Computed properties of ZrCu2Si2 (I4/mmm)

ZrCu2Si2 was built from ZrNi2Si2 (I4/mmm) by replacing Ni by Cu.

How was it computed?
Structure relaxed by r2SCAN in our DFT code. Relaxed separately: PBEsol (our DFT code).

Computing times, on virtual CPUs of a shared AMD EPYC server
Method | k-points | One run
r2SCAN (our DFT code) | 11×11×11 | 52 s on 1 CPU
PBEsol (our DFT code) | 11×11×11 | 29 s on 1 CPU
OFR2 (VASP) | 11×11×11 | not given
LAK (VASP) | 11×11×11 | not given
HSE06 (our DFT code) | 9×9×9 | 42 s on 6 CPUs
One run is the wall time to compute the 5-atom cell from scratch, at fixed geometry with those k-points, plus any analysis of its bands, orbitals and charges, which differs between methods.

The plasma energy is the unscreened one, from the bands' slopes on the Fermi surface, which was sampled on a fine grid of its own, and not on the k-mesh. It is not the plasmon's energy, which is shifted by transitions between bands. Among metals that have been measured, Drude fits to optical data mostly come within 10% of such values for simple and noble metals. They are up to about 40% lower for transition metals and their compounds, and lower still for strongly correlated ones. The mean over directions is a root mean square. The resistivity is only the part that phonons cause in a perfect, ordered crystal, by the Boltzmann equation with harmonic phonons and no thermal expansion. In tests, half of 74 compounds measured 1.1 to 2 times r2SCAN's value, or 1.2 to 2.1 times PBEsol's, in part from their defects. A quarter measured more, carbides often several times as much, and a few about a third less than was computed. The mean over directions is the inverse of the mean conductivity, and is near a polycrystal's value.

What does the calculation predict?
Formation energy (eV/atom): r2SCAN gives −0.502, PBEsol gives −0.546
Volume per atom (Å³): r2SCAN gives 14.25, PBEsol gives 14.04
Resistivity from phonons at 300 K (mean over directions), in μΩ cm: r2SCAN gives 25.9, PBEsol gives 22.8
Drude plasma energy (mean over directions), in eV: r2SCAN gives 2.95, PBEsol gives 3.11

It has no band gap in r2SCAN. It has none in HSE06 either.

What is known of its stability?
At 0 K, r2SCAN finds no imaginary vibration in a supercell of 320 atoms.

Where are the atoms?
data_ZrCu2Si2
_symmetry_space_group_name_H-M 'I4/mmm'
_symmetry_Int_Tables_number 139
_cell_length_a 3.745
_cell_length_b 3.745
_cell_length_c 10.159
_cell_angle_alpha 90
_cell_angle_beta 90
_cell_angle_gamma 90
loop_
_atom_site_label
_atom_site_fract_x
_atom_site_fract_y
_atom_site_fract_z
Si1 0 0 0.3877
Cu1 0 0.5 0.25
Zr1 0 0 0